Relaxed structures: Hg3Zn2Se2Te3

A uniaxial stress strained Hg3Zn2Se2Te3 along [11-20]. Positive strain is tensile. Indices refer to the conventional cell of the ordered crystal (R3m). The atoms and the rest of the lattice relaxed, so that the only stress is the imposed one.

Hg3Zn2Se2Te3 (R3m), -2.4% uniaxial strain along [11-20], relaxed in PBE:
{"group": "Cm", "cell": {"a": 7.795, "b": 4.345, "c": 18.575, "beta": 98.89}, "sites": [["Hg", "2a", 0.205, 0, 0.6032], ["Hg", "2a", 0.303, 0.5, 0.4069], ["Hg", "2a", 0.4007, 0, 0.186], ["Se", "2a", 0.1502, 0, 0.4579], ["Se", "2a", 0.4469, 0.5, 0.849], ["Te", "2a", 0.0552, 0.5, 0.6672], ["Te", "2a", 0.2514, 0.5, 0.2515], ["Te", "2a", 0.3425, 0, 0.0319], ["Zn", "2a", 0.0998, 0.5, 0.8123], ["Zn", "2a", 0.4953, 0.5, 0.9843]]}

Hg3Zn2Se2Te3 (R3m), -1.2% uniaxial strain along [11-20], relaxed in PBE:
{"group": "Cm", "cell": {"a": 7.756, "b": 4.399, "c": 18.509, "beta": 98.47}, "sites": [["Hg", "2a", 0.2031, 0, 0.6035], ["Hg", "2a", 0.3025, 0.5, 0.4071], ["Hg", "2a", 0.3981, 0, 0.1864], ["Se", "2a", 0.1512, 0, 0.4576], ["Se", "2a", 0.4484, 0.5, 0.8488], ["Te", "2a", 0.0553, 0.5, 0.6668], ["Te", "2a", 0.2507, 0.5, 0.2513], ["Te", "2a", 0.3433, 0, 0.0317], ["Zn", "2a", 0.1021, 0.5, 0.8123], ["Zn", "2a", 0.4953, 0.5, 0.9844]]}

Hg3Zn2Se2Te3 (R3m), +1.2% uniaxial strain along [11-20], relaxed in PBE:
{"group": "Cm", "cell": {"a": 7.667, "b": 4.505, "c": 18.386, "beta": 97.54}, "sites": [["Hg", "2a", 0.1066, 0.5, 0.8129], ["Hg", "2a", 0.1976, 0, 0.5923], ["Hg", "2a", 0.3004, 0.5, 0.396], ["Se", "2a", 0.0495, 0, 0.1516], ["Se", "2a", 0.3464, 0.5, 0.5427], ["Te", "2a", 0.1558, 0.5, 0.9685], ["Te", "2a", 0.2498, 0, 0.7491], ["Te", "2a", 0.4442, 0, 0.3338], ["Zn", "2a", 0.0057, 0, 0.0153], ["Zn", "2a", 0.394, 0, 0.1877]]}

Hg3Zn2Se2Te3 (R3m), +2.4% uniaxial strain along [11-20], relaxed in PBE:
{"group": "Cm", "cell": {"a": 7.628, "b": 4.559, "c": 18.322, "beta": 97.08}, "sites": [["Hg", "2a", 0.1082, 0.5, 0.8126], ["Hg", "2a", 0.1978, 0, 0.592], ["Hg", "2a", 0.3018, 0.5, 0.3957], ["Se", "2a", 0.0488, 0, 0.1517], ["Se", "2a", 0.3455, 0.5, 0.543], ["Te", "2a", 0.1555, 0.5, 0.9687], ["Te", "2a", 0.2499, 0, 0.7493], ["Te", "2a", 0.4439, 0, 0.3341], ["Zn", "2a", 0.0062, 0, 0.0152], ["Zn", "2a", 0.3925, 0, 0.1877]]}

Hg3Zn2Se2Te3 (R3m), +2.4% uniaxial strain along [11-20], other dimensions held, relaxed in PBE:
{"group": "Cm", "cell": {"a": 7.711, "b": 4.559, "c": 18.448, "beta": 98.01}, "sites": [["Hg", "2a", 0.1067, 0.5, 0.8123], ["Hg", "2a", 0.1989, 0, 0.5921], ["Hg", "2a", 0.3015, 0.5, 0.3957], ["Se", "2a", 0.0498, 0, 0.1516], ["Se", "2a", 0.3466, 0.5, 0.5429], ["Te", "2a", 0.1548, 0.5, 0.9685], ["Te", "2a", 0.2485, 0, 0.7494], ["Te", "2a", 0.444, 0, 0.3344], ["Zn", "2a", 0.0055, 0, 0.0152], ["Zn", "2a", 0.3937, 0, 0.188]]}
